Relaxed structures: Cd4SbAsI2

In Cd4SbAsI2, every I atom was replaced by Cl or Br. Each began in the structure of Cd4SbAsI2, and the atoms and the lattice relaxed within its symmetry.

Cd4SbAsCl2 (I-4), relaxed in PBEsol:
{"group": "I-4", "cell": {"a": 6.067, "c": 13.159}, "sites": [["As", "2a", 0, 0, 0], ["Cd", "8g", 0.2269, 0.7617, 0.1208], ["Cl", "2b", 0, 0, 0.5], ["Cl", "2d", 0, 0.5, 0.75], ["Sb", "2c", 0, 0.5, 0.25]]}

Cd4SbAsCl2 (I-4), relaxed in r2SCAN:
{"group": "I-4", "cell": {"a": 6.117, "c": 13.305}, "sites": [["As", "2a", 0, 0, 0], ["Cd", "8g", 0.224, 0.7619, 0.1208], ["Cl", "2b", 0, 0, 0.5], ["Cl", "2d", 0, 0.5, 0.75], ["Sb", "2c", 0, 0.5, 0.25]]}

Cd4SbAsBr2 (I-4), relaxed in PBEsol:
{"group": "I-4", "cell": {"a": 6.244, "c": 13.2}, "sites": [["As", "2a", 0, 0, 0], ["Br", "2b", 0, 0, 0.5], ["Br", "2d", 0, 0.5, 0.75], ["Cd", "8g", 0.212, 0.7615, 0.1208], ["Sb", "2c", 0, 0.5, 0.25]]}

Cd4SbAsBr2 (I-4), relaxed in r2SCAN:
{"group": "I-4", "cell": {"a": 6.305, "c": 13.341}, "sites": [["As", "2a", 0, 0, 0], ["Br", "2b", 0, 0, 0.5], ["Br", "2d", 0, 0.5, 0.75], ["Cd", "8g", 0.2083, 0.7616, 0.1208], ["Sb", "2c", 0, 0.5, 0.25]]}

Cd4SbAsBr2 (I-4), held on the lattice of Cd4SbAsI2, relaxed in HSE06:
{"group": "I-4", "cell": {"a": 6.602, "c": 13.382}, "sites": [["As", "2a", 0, 0, 0], ["Br", "2b", 0, 0, 0.5], ["Br", "2d", 0, 0.5, 0.75], ["Cd", "8g", 0.1967, 0.7614, 0.121], ["Sb", "2c", 0, 0.5, 0.25]]}

Cd4SbAsBr2 (I-4), held on the lattice of Cd4SbAsI2, relaxed in PBEsol:
{"group": "I-4", "cell": {"a": 6.483, "c": 13.239}, "sites": [["As", "2a", 0, 0, 0], ["Br", "2b", 0, 0, 0.5], ["Br", "2d", 0, 0.5, 0.75], ["Cd", "8g", 0.2041, 0.7615, 0.1209], ["Sb", "2c", 0, 0.5, 0.25]]}

Cd4SbAsBr2 (I-4), held on the lattice of Cd4SbAsI2, relaxed in r2SCAN:
{"group": "I-4", "cell": {"a": 6.567, "c": 13.374}, "sites": [["As", "2a", 0, 0, 0], ["Br", "2b", 0, 0, 0.5], ["Br", "2d", 0, 0.5, 0.75], ["Cd", "8g", 0.1993, 0.7617, 0.1209], ["Sb", "2c", 0, 0.5, 0.25]]}
